Crystal record: ScAlNAs (R3m)

ScAlNAs was modelled from GaAlNP (R3m; itself made from GaN by substitution) by replacing P by As, then replacing Ga by Sc.

Structure relaxed by PBEsol in a DFT program. Relaxed separately: the hybrid HSE06, the machine-learned potential PET-OMat-S and r2SCAN.

Computing times, on virtual CPUs of a shared AMD EPYC server
Method | k-points | One run
PBEsol | 13×13×13 | 2.7 min on 1 CPU
r2SCAN | 13×13×13 | 2 min on 1 CPU
HISS | 11×11×11 | 71 s on 16 CPUs
HSE06 | 11×11×11 | 94 s on 16 CPUs
PET-OMat-S | n/a | under 1 s on 1 CPU
One run is the wall time to compute the 8-atom cell from scratch, at fixed geometry with those k-points, plus any analysis of its bands, orbitals and charges, which differs between methods.

A machine-learned potential finds that this structure, once disturbed, distorts and gains at least 95 meV per atom. HSE06 tends to make a metal's bands too wide and its moments too large, so a GGA is often nearer to measurement. The density of states is a broadened average over interpolated bands, and can be 20% or more from the value at the Fermi level itself.

The crystal is trigonal (R3m). Its primitive cell in extended XYZ format, in Å:
8
Lattice="-3.5874 0 0 1.7937 -3.1067 0 1.7937 1.0356 12.6057" pbc="T T T"
N 1.794 -1.036 8.48
N 0 0 2.565
Al 1.794 -1.036 6.609
Al 0 -2.071 3.028
As 0 0 11.621
As 0 -2.071 5.475
Sc 0 0 0.455
Sc 0 0 9.038

Property | Method and value
Formation energy (eV/atom) | PBEsol gives −0.780, HSE06 gives −0.857, PET-OMat-S gives −0.780, r2SCAN gives −0.927
Volume per atom (Å³) | PBEsol gives 17.56, HSE06 gives 17.91, PET-OMat-S gives 18.13, r2SCAN gives 17.94
Density of states at E_F (states/eV per atom) | PBEsol gives 0.24, HSE06 gives 0.03, r2SCAN gives 0.07
Highest phonon at Γ (cm⁻¹) | PBEsol gives 659, PET-OMat-S gives 630, r2SCAN gives 690

It has no band gap in PBEsol, and the states at the Fermi level are mainly Sc d and As p. It has none in HSE06 either.

At 0 K, PBEsol finds no imaginary vibration at the zone centre, though r2SCAN finds it unstable against strain.